Relaxed structures: Al8C3N4

The amount of Si in Al8C3N4 was varied, by putting it in place of one Al atom (next to 3 C) in cells of 60 and 15 atoms. In each cell the atoms and the lattice relaxed.

Al8C3N4 (R-3m), relaxed in r2SCAN+rVV10:
{"group": "R-3m", "cell": {"a": 3.209, "c": 55.325}, "sites": [["Al", "6c", 0, 0, 0.0628], ["Al", "6c", 0, 0, 0.1501], ["Al", "6c", 0, 0, 0.2251], ["Al", "6c", 0, 0, 0.3157], ["C", "3a", 0, 0, 0], ["C", "6c", 0, 0, 0.19], ["N", "6c", 0, 0, 0.0959], ["N", "6c", 0, 0, 0.2826]]}

Al8C3N4 (R-3m), relaxed in HISS:
{"group": "R-3m", "cell": {"a": 3.196, "c": 55.1}, "sites": [["Al", "6c", 0, 0, 0.0629], ["Al", "6c", 0, 0, 0.1501], ["Al", "6c", 0, 0, 0.2249], ["Al", "6c", 0, 0, 0.3156], ["C", "3a", 0, 0, 0], ["C", "6c", 0, 0, 0.19], ["N", "6c", 0, 0, 0.0958], ["N", "6c", 0, 0, 0.2828]]}

Si substituting for Al (next to 3 C) in Al8C3N4 (R-3m), 3.12% Si, relaxed in r2SCAN:
{"group": "R3m", "cell": {"a": 6.412, "c": 55.171}, "sites": [["Al", "3a", 0, 0, 0.0627], ["Al", "3a", 0, 0, 0.1497], ["Al", "3a", 0, 0, 0.2249], ["Al", "3a", 0, 0, 0.3158], ["Al", "3a", 0, 0, 0.6843], ["Al", "3a", 0, 0, 0.7753], ["Al", "3a", 0, 0, 0.9376], ["Al", "9b", 0.0001, 0.5, 0.3159], ["Al", "9b", 0.0011, 0.5005, 0.7749], ["Al", "9b", 0.0024, 0.5012, 0.8496], ["Al", "9b", 0.0038, 0.5019, 0.1493], ["Al", "9b", 0.1668, 0.3336, 0.2707], ["Al", "9b", 0.1669, 0.3337, 0.0177], ["Al", "9b", 0.167, 0.334, 0.3962], ["Al", "9b", 0.1678, 0.3355, 0.5587], ["C", "3a", 0, 0, 0.0001], ["C", "3a", 0, 0, 0.19], ["C", "3a", 0, 0, 0.8114], ["C", "9b", 0.0001, 0.5, 0.0001], ["C", "9b", 0.0008, 0.5004, 0.81], ["C", "9b", 0.1731, 0.3463, 0.523], ["N", "3a", 0, 0, 0.096], ["N", "3a", 0, 0, 0.2824], ["N", "3a", 0, 0, 0.7177], ["N", "3a", 0, 0, 0.9042], ["N", "9b", 0.0002, 0.5001, 0.2825], ["N", "9b", 0.1669, 0.3338, 0.0511], ["N", "9b", 0.1672, 0.3344, 0.2372], ["N", "9b", 0.1675, 0.3349, 0.4296], ["Si", "3a", 0, 0, 0.8485]]}

Si substituting for Al (next to 3 C) in Al8C3N4 (R-3m), 3.12% Si, relaxed in PBEsol:
{"group": "R3m", "cell": {"a": 6.42, "c": 55.255}, "sites": [["Al", "3a", 0, 0, 0.0627], ["Al", "3a", 0, 0, 0.1498], ["Al", "3a", 0, 0, 0.2249], ["Al", "3a", 0, 0, 0.3157], ["Al", "3a", 0, 0, 0.6844], ["Al", "3a", 0, 0, 0.7754], ["Al", "3a", 0, 0, 0.9376], ["Al", "9b", 0, 0.5, 0.3158], ["Al", "9b", 0.0012, 0.5006, 0.7749], ["Al", "9b", 0.0018, 0.5009, 0.8496], ["Al", "9b", 0.0039, 0.502, 0.1492], ["Al", "9b", 0.1668, 0.3336, 0.2706], ["Al", "9b", 0.1669, 0.3338, 0.0177], ["Al", "9b", 0.167, 0.3341, 0.3962], ["Al", "9b", 0.1678, 0.3356, 0.5587], ["C", "3a", 0, 0, 0.0001], ["C", "3a", 0, 0, 0.1899], ["C", "3a", 0, 0, 0.8115], ["C", "9b", 0.0001, 0.5, 0.0001], ["C", "9b", 0.0009, 0.5005, 0.81], ["C", "9b", 0.1733, 0.3465, 0.523], ["N", "3a", 0, 0, 0.0961], ["N", "3a", 0, 0, 0.2823], ["N", "3a", 0, 0, 0.7178], ["N", "3a", 0, 0, 0.9042], ["N", "9b", 0.0002, 0.5001, 0.2824], ["N", "9b", 0.1669, 0.3339, 0.0512], ["N", "9b", 0.1672, 0.3344, 0.2371], ["N", "9b", 0.1675, 0.335, 0.4297], ["Si", "3a", 0, 0, 0.8485]]}

Si substituting for Al (next to 3 C) in Al8C3N4 (R-3m), 3.12% Si, relaxed in r2SCAN+rVV10:
{"group": "R3m", "cell": {"a": 6.405, "c": 55.118}, "sites": [["Al", "3a", 0, 0, 0.0624], ["Al", "3a", 0, 0, 0.2247], ["Al", "3a", 0, 0, 0.3157], ["Al", "3a", 0, 0, 0.6842], ["Al", "3a", 0, 0, 0.775], ["Al", "3a", 0, 0, 0.8502], ["Al", "3a", 0, 0, 0.9373], ["Al", "9b", 0.0002, 0.5001, 0.0627], ["Al", "9b", 0.0004, 0.5002, 0.3157], ["Al", "9b", 0.0007, 0.5003, 0.9371], ["Al", "9b", 0.0022, 0.5011, 0.7747], ["Al", "9b", 0.1667, 0.3334, 0.0174], ["Al", "9b", 0.1672, 0.3344, 0.5584], ["Al", "9b", 0.1678, 0.3356, 0.4837], ["Al", "9b", 0.1686, 0.3371, 0.1841], ["C", "3a", 0, 0, 0.1886], ["C", "3a", 0, 0, 0.81], ["C", "3a", 0, 0, 0.9999], ["C", "9b", 0.0129, 0.5064, 0.8103], ["C", "9b", 0.1667, 0.3334, 0.3332], ["C", "9b", 0.1671, 0.3341, 0.5234], ["N", "3a", 0, 0, 0.0958], ["N", "3a", 0, 0, 0.2823], ["N", "3a", 0, 0, 0.7176], ["N", "3a", 0, 0, 0.904], ["N", "9b", 0.0005, 0.5002, 0.2823], ["N", "9b", 0.0011, 0.5005, 0.0961], ["N", "9b", 0.0016, 0.5008, 0.9037], ["N", "9b", 0.1668, 0.3335, 0.0508], ["Si", "3a", 0, 0, 0.1515]]}

Si substituting for Al (next to 3 C) in Al8C3N4 (R-3m), 3.12% Si, relaxed in HSE06:
{"group": "R3m", "cell": {"a": 6.405, "c": 55.112}, "sites": [["Al", "3a", 0, 0, 0.0624], ["Al", "3a", 0, 0, 0.2246], ["Al", "3a", 0, 0, 0.3156], ["Al", "3a", 0, 0, 0.6842], ["Al", "3a", 0, 0, 0.775], ["Al", "3a", 0, 0, 0.8502], ["Al", "3a", 0, 0, 0.9373], ["Al", "9b", 0.0002, 0.5001, 0.0627], ["Al", "9b", 0.0004, 0.5002, 0.3156], ["Al", "9b", 0.0007, 0.5004, 0.9371], ["Al", "9b", 0.0022, 0.5011, 0.7746], ["Al", "9b", 0.1667, 0.3334, 0.0175], ["Al", "9b", 0.1672, 0.3345, 0.5585], ["Al", "9b", 0.1678, 0.3355, 0.4837], ["Al", "9b", 0.1687, 0.3373, 0.1841], ["C", "3a", 0, 0, 0.1886], ["C", "3a", 0, 0, 0.81], ["C", "3a", 0, 0, 0.9999], ["C", "9b", 0.0131, 0.5065, 0.8103], ["C", "9b", 0.1667, 0.3334, 0.3332], ["C", "9b", 0.1671, 0.3342, 0.5234], ["N", "3a", 0, 0, 0.0958], ["N", "3a", 0, 0, 0.2823], ["N", "3a", 0, 0, 0.7176], ["N", "3a", 0, 0, 0.904], ["N", "9b", 0.0005, 0.5002, 0.2822], ["N", "9b", 0.0011, 0.5005, 0.0961], ["N", "9b", 0.0017, 0.5008, 0.9037], ["N", "9b", 0.1668, 0.3335, 0.0508], ["Si", "3a", 0, 0, 0.1515]]}

Si substituting for Al (next to 3 C) in Al8C3N4 (R-3m), 3.12% Si, relaxed in HISS:
{"group": "R3m", "cell": {"a": 6.376, "c": 54.831}, "sites": [["Al", "3a", 0, 0, 0.0624], ["Al", "3a", 0, 0, 0.2246], ["Al", "3a", 0, 0, 0.3157], ["Al", "3a", 0, 0, 0.6842], ["Al", "3a", 0, 0, 0.7751], ["Al", "3a", 0, 0, 0.8502], ["Al", "3a", 0, 0, 0.9373], ["Al", "9b", 0.0002, 0.5001, 0.0627], ["Al", "9b", 0.0004, 0.5002, 0.3156], ["Al", "9b", 0.0007, 0.5004, 0.9371], ["Al", "9b", 0.0022, 0.5011, 0.7747], ["Al", "9b", 0.1667, 0.3334, 0.0175], ["Al", "9b", 0.1672, 0.3345, 0.5584], ["Al", "9b", 0.1679, 0.3357, 0.4837], ["Al", "9b", 0.1687, 0.3373, 0.184], ["C", "3a", 0, 0, 0.1885], ["C", "3a", 0, 0, 0.81], ["C", "3a", 0, 0, 0.9999], ["C", "9b", 0.0131, 0.5066, 0.8103], ["C", "9b", 0.1667, 0.3334, 0.3332], ["C", "9b", 0.167, 0.3341, 0.5234], ["N", "3a", 0, 0, 0.0958], ["N", "3a", 0, 0, 0.2823], ["N", "3a", 0, 0, 0.7176], ["N", "3a", 0, 0, 0.904], ["N", "9b", 0.0005, 0.5002, 0.2823], ["N", "9b", 0.0011, 0.5005, 0.0961], ["N", "9b", 0.0017, 0.5009, 0.9037], ["N", "9b", 0.1668, 0.3335, 0.0508], ["Si", "3a", 0, 0, 0.1515]]}

Si substituting for Al (next to 3 C) in Al8C3N4 (R-3m), 12.5% Si, relaxed in r2SCAN:
15
Lattice="1.595 -2.7626 0 1.595 2.7626 0 -1.595 0.9209 18.2577" pbc="T T T"
Al 1.595 0.921 0.926
N 1.595 0.921 2.827
Al 0 0 3.381
N 0 0 5.285
Al 1.595 0.921 5.851
C 1.595 0.921 7.912
Si 0 0 8.363
Al 1.595 0.921 10.167
C 0 0 10.344
Al 0 0 12.368
N 1.595 0.921 12.919
Al 1.595 0.921 14.834
N 0 0 15.371
Al 0 0 17.282
C 1.595 0.921 18.229

Si substituting for Al (next to 3 C) in Al8C3N4 (R-3m), 12.5% Si, relaxed in PBEsol:
15
Lattice="1.5981 -2.768 0 1.5981 2.768 0 -1.5981 0.9227 18.2761" pbc="T T T"
Al 1.598 0.923 0.941
N 1.598 0.923 2.843
Al 0 0 3.394
N 0 0 5.302
Al 1.598 0.923 5.861
C 1.598 0.923 7.92
Si 0 0 8.368
Al 1.598 0.923 10.192
C 0 0 10.348
Al 0 0 12.377
N 1.598 0.923 12.918
Al 1.598 0.923 14.84
N 0 0 15.371
Al 0 0 17.284
C 1.598 0.923 18.247

Si substituting for Al (next to 3 C) in Al8C3N4 (R-3m), 12.5% Si, relaxed in r2SCAN+rVV10:
15
Lattice="1.5935 -2.76 0 1.5935 2.76 0 -1.5935 0.92 18.2362" pbc="T T T"
Al 1.594 0.92 0.926
N 1.594 0.92 2.824
Al 0 0 3.378
N 0 0 5.279
Al 1.594 0.92 5.844
C 1.594 0.92 7.901
Si 0 0 8.353
Al 1.594 0.92 10.157
C 0 0 10.333
Al 0 0 12.354
N 1.594 0.92 12.904
Al 1.594 0.92 14.817
N 0 0 15.353
Al 0 0 17.26
C 1.594 0.92 18.207

Si substituting for Al (next to 3 C) in Al8C3N4 (R-3m), 12.5% Si, relaxed in HSE06:
15
Lattice="1.5916 -2.7568 0 1.5916 2.7568 0 -1.5916 0.9189 18.2724" pbc="T T T"
Al 1.592 0.919 0.939
N 1.592 0.919 2.831
Al 0 0 3.393
N 0 0 5.289
Al 1.592 0.919 5.862
C 1.592 0.919 7.915
Si 0 0 8.372
Al 1.592 0.919 10.173
C 0 0 10.35
Al 0 0 12.37
N 1.592 0.919 12.932
Al 1.592 0.919 14.838
N 0 0 15.385
Al 0 0 17.285
C 1.592 0.919 18.245

Si substituting for Al (next to 3 C) in Al8C3N4 (R-3m), 12.5% Si, relaxed in HISS:
15
Lattice="1.584 -2.7436 0 1.584 2.7436 0 -1.584 0.9145 18.1794" pbc="T T T"
Al 1.584 0.915 0.929
N 1.584 0.915 2.812
Al 0 0 3.372
N 0 0 5.26
Al 1.584 0.915 5.831
C 1.584 0.915 7.877
Si 0 0 8.333
Al 1.584 0.915 10.118
C 0 0 10.297
Al 0 0 12.308
N 1.584 0.915 12.868
Al 1.584 0.915 14.765
N 0 0 15.312
Al 0 0 17.202
C 1.584 0.915 18.152
